Relaxed structures: WMo2Si6

In WMo2Si6, every Mo atom was replaced by Ti or V. Each began in the structure of WMo2Si6, and the atoms and the lattice relaxed within its symmetry.

WMo2Si6 (C222), relaxed in r2SCAN (VASP):
{"group": "C222", "cell": {"a": 4.587, "b": 7.94, "c": 6.589}, "sites": [["Mo", "4k", 0.25, 0.25, 0.6665], ["Si", "4g", 0, 0.3356, 0], ["Si", "8l", 0.2448, 0.4181, 0.3338], ["W", "2a", 0, 0, 0]]}

WMo2Si6 (C222), relaxed in mBEEF (VASP):
{"group": "C222", "cell": {"a": 4.56, "b": 7.897, "c": 6.538}, "sites": [["Mo", "4k", 0.25, 0.25, 0.6664], ["Si", "4g", 0, 0.3358, 0], ["Si", "8l", 0.244, 0.4185, 0.3336], ["W", "2a", 0, 0, 0]]}

WTi2Si6 (C222), relaxed in r2SCAN (VASP):
{"group": "C222", "cell": {"a": 4.689, "b": 8.118, "c": 6.485}, "sites": [["Si", "4g", 0, 0.3346, 0], ["Si", "8l", 0.2358, 0.4199, 0.3334], ["Ti", "4k", 0.25, 0.25, 0.6672], ["W", "2a", 0, 0, 0]]}

WTi2Si6 (C222), relaxed in mBEEF (VASP):
{"group": "C222", "cell": {"a": 4.67, "b": 8.082, "c": 6.436}, "sites": [["Si", "4g", 0, 0.3342, 0], ["Si", "8l", 0.2347, 0.4205, 0.3329], ["Ti", "4k", 0.25, 0.25, 0.6669], ["W", "2a", 0, 0, 0]]}

WV2Si6 (C222), relaxed in mBEEF (VASP):
{"group": "C222", "cell": {"a": 4.563, "b": 7.877, "c": 6.325}, "sites": [["Si", "4g", 0, 0.3363, 0], ["Si", "8l", 0.2384, 0.4179, 0.3377], ["V", "4k", 0.25, 0.25, 0.667], ["W", "2a", 0, 0, 0]]}

WTi2Si6 (C222), held on the lattice of WMo2Si6, relaxed in r2SCAN (VASP):
{"group": "C222", "cell": {"a": 4.587, "b": 7.941, "c": 6.588}, "sites": [["Si", "4g", 0, 0.3346, 0], ["Si", "8l", 0.2373, 0.4194, 0.3339], ["Ti", "4k", 0.25, 0.25, 0.6671], ["W", "2a", 0, 0, 0]]}

WTi2Si6 (C222), held on the lattice of WMo2Si6, relaxed in PBEsol (VASP):
{"group": "C222", "cell": {"a": 4.58, "b": 7.927, "c": 6.581}, "sites": [["Si", "4g", 0, 0.3343, 0], ["Si", "8l", 0.2385, 0.4188, 0.3343], ["Ti", "4k", 0.25, 0.25, 0.6673], ["W", "2a", 0, 0, 0]]}

WTi2Si6 (C222), held on the lattice of WMo2Si6, relaxed in mBEEF (VASP):
{"group": "C222", "cell": {"a": 4.56, "b": 7.898, "c": 6.537}, "sites": [["Si", "4g", 0, 0.3344, 0], ["Si", "8l", 0.2363, 0.4199, 0.3334], ["Ti", "4k", 0.25, 0.25, 0.6669], ["W", "2a", 0, 0, 0]]}
